Relaxed structures: SrMg5Y4

In SrMg5Y4, one Y atom in 16 (next to 8 Mg and 6 Y) was replaced by La, Lu or Hf. All runs used one cell of 40 atoms, in which the atoms and the lattice relaxed.

SrMg5Y4 (P4/mmm), relaxed in r2SCAN:
{"group": "P4/mmm", "cell": {"a": 3.87, "c": 19.602}, "sites": [["Mg", "1d", 0.5, 0.5, 0.5], ["Mg", "2h", 0.5, 0.5, 0.1202], ["Mg", "2h", 0.5, 0.5, 0.3091], ["Sr", "1a", 0, 0, 0], ["Y", "2g", 0, 0, 0.2147], ["Y", "2g", 0, 0, 0.4048]]}

SrMg5Y4 (P4/mmm), relaxed in PBEsol:
{"group": "P4/mmm", "cell": {"a": 3.807, "c": 19.381}, "sites": [["Mg", "1d", 0.5, 0.5, 0.5], ["Mg", "2h", 0.5, 0.5, 0.1202], ["Mg", "2h", 0.5, 0.5, 0.3099], ["Sr", "1a", 0, 0, 0], ["Y", "2g", 0, 0, 0.2162], ["Y", "2g", 0, 0, 0.4049]]}

SrMg5Y4 (P4/mmm), relaxed in HSE06:
{"group": "P4/mmm", "cell": {"a": 3.871, "c": 19.649}, "sites": [["Mg", "1d", 0.5, 0.5, 0.5], ["Mg", "2h", 0.5, 0.5, 0.1202], ["Mg", "2h", 0.5, 0.5, 0.3092], ["Sr", "1a", 0, 0, 0], ["Y", "2g", 0, 0, 0.2148], ["Y", "2g", 0, 0, 0.4049]]}

La substituting for Y (next to 8 Mg and 6 Y) in SrMg5Y4 (P4/mmm), 1 in 16, relaxed in r2SCAN:
{"group": "I4mm", "cell": {"a": 7.759, "c": 39.26}, "sites": [["La", "2a", 0, 0, 0.2025], ["Mg", "8c", 0.2446, 0.2446, 0.7511], ["Mg", "8c", 0.2448, 0.2448, 0.6534], ["Mg", "8c", 0.2475, 0.2475, 0.0597], ["Mg", "8c", 0.2488, 0.2488, 0.4398], ["Mg", "8c", 0.2498, 0.2498, 0.3459], ["Sr", "2a", 0, 0, 0.5001], ["Sr", "2a", 0, 0, 0.9992], ["Sr", "4b", 0, 0.5, 0.4998], ["Y", "2a", 0, 0, 0.1075], ["Y", "2a", 0, 0, 0.2981], ["Y", "2a", 0, 0, 0.3926], ["Y", "2a", 0, 0, 0.6054], ["Y", "2a", 0, 0, 0.7022], ["Y", "2a", 0, 0, 0.7992], ["Y", "2a", 0, 0, 0.8933], ["Y", "4b", 0, 0.5, 0.1072], ["Y", "4b", 0, 0.5, 0.2023], ["Y", "4b", 0, 0.5, 0.2978], ["Y", "4b", 0, 0.5, 0.3928]]}

La substituting for Y (next to 8 Mg and 6 Y) in SrMg5Y4 (P4/mmm), 1 in 16, relaxed in PBEsol:
{"group": "I4mm", "cell": {"a": 7.626, "c": 38.861}, "sites": [["La", "2a", 0, 0, 0.2025], ["Mg", "8c", 0.2454, 0.2454, 0.6539], ["Mg", "8c", 0.2459, 0.2459, 0.751], ["Mg", "8c", 0.2477, 0.2477, 0.0596], ["Mg", "8c", 0.2488, 0.2488, 0.4399], ["Mg", "8c", 0.2499, 0.2499, 0.3456], ["Sr", "2a", 0, 0, 0.5001], ["Sr", "2a", 0, 0, 0.9991], ["Sr", "4b", 0, 0.5, 0.4998], ["Y", "2a", 0, 0, 0.108], ["Y", "2a", 0, 0, 0.2981], ["Y", "2a", 0, 0, 0.3919], ["Y", "2a", 0, 0, 0.6062], ["Y", "2a", 0, 0, 0.7024], ["Y", "2a", 0, 0, 0.7989], ["Y", "2a", 0, 0, 0.8926], ["Y", "4b", 0, 0.5, 0.1077], ["Y", "4b", 0, 0.5, 0.2024], ["Y", "4b", 0, 0.5, 0.298], ["Y", "4b", 0, 0.5, 0.3922]]}

La substituting for Y (next to 8 Mg and 6 Y) in SrMg5Y4 (P4/mmm), 1 in 16, relaxed in HSE06:
{"group": "I4mm", "cell": {"a": 7.763, "c": 39.337}, "sites": [["La", "2a", 0, 0, 0.2027], ["Mg", "8c", 0.2448, 0.2448, 0.751], ["Mg", "8c", 0.2458, 0.2458, 0.6536], ["Mg", "8c", 0.2486, 0.2486, 0.0598], ["Mg", "8c", 0.2495, 0.2495, 0.4398], ["Mg", "8c", 0.2499, 0.2499, 0.3458], ["Sr", "2a", 0, 0, 0.4999], ["Sr", "2a", 0, 0, 0.9995], ["Sr", "4b", 0, 0.5, 0.4999], ["Y", "2a", 0, 0, 0.1071], ["Y", "2a", 0, 0, 0.2981], ["Y", "2a", 0, 0, 0.3926], ["Y", "2a", 0, 0, 0.606], ["Y", "2a", 0, 0, 0.7022], ["Y", "2a", 0, 0, 0.7989], ["Y", "2a", 0, 0, 0.8933], ["Y", "4b", 0, 0.5, 0.1074], ["Y", "4b", 0, 0.5, 0.2023], ["Y", "4b", 0, 0.5, 0.2976], ["Y", "4b", 0, 0.5, 0.3927]]}

Lu substituting for Y (next to 8 Mg and 6 Y) in SrMg5Y4 (P4/mmm), 1 in 16, relaxed in r2SCAN:
{"group": "I4mm", "cell": {"a": 7.728, "c": 39.178}, "sites": [["Lu", "2a", 0, 0, 0.2024], ["Mg", "8c", 0.2476, 0.2476, 0.2495], ["Mg", "8c", 0.2477, 0.2477, 0.1551], ["Mg", "8c", 0.2493, 0.2493, 0.5603], ["Mg", "8c", 0.2498, 0.2498, 0.9399], ["Mg", "8c", 0.25, 0.25, 0.3452], ["Sr", "2a", 0, 0, 0.0003], ["Sr", "2a", 0, 0, 0.5001], ["Sr", "4b", 0, 0.5, 0.0001], ["Y", "2a", 0, 0, 0.1078], ["Y", "2a", 0, 0, 0.2971], ["Y", "2a", 0, 0, 0.3925], ["Y", "2a", 0, 0, 0.6081], ["Y", "2a", 0, 0, 0.7024], ["Y", "2a", 0, 0, 0.797], ["Y", "2a", 0, 0, 0.8923], ["Y", "4b", 0, 0.5, 0.1075], ["Y", "4b", 0, 0.5, 0.2024], ["Y", "4b", 0, 0.5, 0.2976], ["Y", "4b", 0, 0.5, 0.3925]]}

Lu substituting for Y (next to 8 Mg and 6 Y) in SrMg5Y4 (P4/mmm), 1 in 16, relaxed in PBEsol:
{"group": "I4mm", "cell": {"a": 7.604, "c": 38.748}, "sites": [["Lu", "2a", 0, 0, 0.2025], ["Mg", "8c", 0.2482, 0.2482, 0.1555], ["Mg", "8c", 0.2482, 0.2482, 0.2496], ["Mg", "8c", 0.2497, 0.2497, 0.5603], ["Mg", "8c", 0.25, 0.25, 0.9399], ["Mg", "8c", 0.25, 0.25, 0.3448], ["Sr", "2a", 0, 0, 0.0002], ["Sr", "2a", 0, 0, 0.5001], ["Sr", "4b", 0, 0.5, 0.0001], ["Y", "2a", 0, 0, 0.1086], ["Y", "2a", 0, 0, 0.297], ["Y", "2a", 0, 0, 0.3918], ["Y", "2a", 0, 0, 0.6087], ["Y", "2a", 0, 0, 0.7025], ["Y", "2a", 0, 0, 0.797], ["Y", "2a", 0, 0, 0.8916], ["Y", "4b", 0, 0.5, 0.1082], ["Y", "4b", 0, 0.5, 0.2025], ["Y", "4b", 0, 0.5, 0.2974], ["Y", "4b", 0, 0.5, 0.3918]]}

Lu substituting for Y (next to 8 Mg and 6 Y) in SrMg5Y4 (P4/mmm), 1 in 16, relaxed in HSE06:
{"group": "I4mm", "cell": {"a": 7.734, "c": 39.275}, "sites": [["Lu", "2a", 0, 0, 0.2025], ["Mg", "8c", 0.2484, 0.2484, 0.2497], ["Mg", "8c", 0.2486, 0.2486, 0.1549], ["Mg", "8c", 0.2498, 0.2498, 0.5602], ["Mg", "8c", 0.2498, 0.2498, 0.3452], ["Mg", "8c", 0.25, 0.25, 0.9399], ["Sr", "2a", 0, 0, 0.0001], ["Sr", "2a", 0, 0, 0.5001], ["Sr", "4b", 0, 0.5, 0], ["Y", "2a", 0, 0, 0.1079], ["Y", "2a", 0, 0, 0.2971], ["Y", "2a", 0, 0, 0.3925], ["Y", "2a", 0, 0, 0.6077], ["Y", "2a", 0, 0, 0.7025], ["Y", "2a", 0, 0, 0.7972], ["Y", "2a", 0, 0, 0.8923], ["Y", "4b", 0, 0.5, 0.1074], ["Y", "4b", 0, 0.5, 0.2025], ["Y", "4b", 0, 0.5, 0.2976], ["Y", "4b", 0, 0.5, 0.3925]]}

Hf substituting for Y (next to 8 Mg and 6 Y) in SrMg5Y4 (P4/mmm), 1 in 16, relaxed in r2SCAN:
{"group": "I4mm", "cell": {"a": 7.692, "c": 39.116}, "sites": [["Hf", "2a", 0, 0, 0.2023], ["Mg", "8c", 0.2401, 0.2401, 0.2477], ["Mg", "8c", 0.2403, 0.2403, 0.1571], ["Mg", "8c", 0.2456, 0.2456, 0.561], ["Mg", "8c", 0.2476, 0.2476, 0.9399], ["Mg", "8c", 0.2496, 0.2496, 0.8443], ["Sr", "2a", 0, 0, 0.0015], ["Sr", "2a", 0, 0, 0.4994], ["Sr", "4b", 0, 0.5, 0.0004], ["Y", "2a", 0, 0, 0.1082], ["Y", "2a", 0, 0, 0.2963], ["Y", "2a", 0, 0, 0.3923], ["Y", "2a", 0, 0, 0.6116], ["Y", "2a", 0, 0, 0.7026], ["Y", "2a", 0, 0, 0.7944], ["Y", "2a", 0, 0, 0.8914], ["Y", "4b", 0, 0.5, 0.1084], ["Y", "4b", 0, 0.5, 0.2024], ["Y", "4b", 0, 0.5, 0.2968], ["Y", "4b", 0, 0.5, 0.3921]]}

Hf substituting for Y (next to 8 Mg and 6 Y) in SrMg5Y4 (P4/mmm), 1 in 16, relaxed in PBEsol:
{"group": "I4mm", "cell": {"a": 7.563, "c": 38.756}, "sites": [["Hf", "2a", 0, 0, 0.2025], ["Mg", "8c", 0.2414, 0.2414, 0.248], ["Mg", "8c", 0.2418, 0.2418, 0.1573], ["Mg", "8c", 0.2469, 0.2469, 0.561], ["Mg", "8c", 0.2485, 0.2485, 0.9398], ["Mg", "8c", 0.2496, 0.2496, 0.8439], ["Sr", "2a", 0, 0, 0.0012], ["Sr", "2a", 0, 0, 0.4997], ["Sr", "4b", 0, 0.5, 0.0004], ["Y", "2a", 0, 0, 0.1093], ["Y", "2a", 0, 0, 0.2961], ["Y", "2a", 0, 0, 0.3913], ["Y", "2a", 0, 0, 0.6118], ["Y", "2a", 0, 0, 0.7027], ["Y", "2a", 0, 0, 0.7947], ["Y", "2a", 0, 0, 0.8908], ["Y", "4b", 0, 0.5, 0.1092], ["Y", "4b", 0, 0.5, 0.2025], ["Y", "4b", 0, 0.5, 0.2967], ["Y", "4b", 0, 0.5, 0.3912]]}

Hf substituting for Y (next to 8 Mg and 6 Y) in SrMg5Y4 (P4/mmm), 1 in 16, relaxed in HSE06:
{"group": "I4mm", "cell": {"a": 7.694, "c": 39.2}, "sites": [["Hf", "2a", 0, 0, 0.2023], ["Mg", "8c", 0.2403, 0.2403, 0.2476], ["Mg", "8c", 0.2408, 0.2408, 0.1571], ["Mg", "8c", 0.2466, 0.2466, 0.561], ["Mg", "8c", 0.2479, 0.2479, 0.94], ["Mg", "8c", 0.2495, 0.2495, 0.8443], ["Sr", "2a", 0, 0, 0.0014], ["Sr", "2a", 0, 0, 0.4996], ["Sr", "4b", 0, 0.5, 0.0004], ["Y", "2a", 0, 0, 0.1084], ["Y", "2a", 0, 0, 0.2962], ["Y", "2a", 0, 0, 0.3922], ["Y", "2a", 0, 0, 0.6115], ["Y", "2a", 0, 0, 0.7026], ["Y", "2a", 0, 0, 0.7942], ["Y", "2a", 0, 0, 0.8916], ["Y", "4b", 0, 0.5, 0.1084], ["Y", "4b", 0, 0.5, 0.2023], ["Y", "4b", 0, 0.5, 0.2967], ["Y", "4b", 0, 0.5, 0.3922]]}
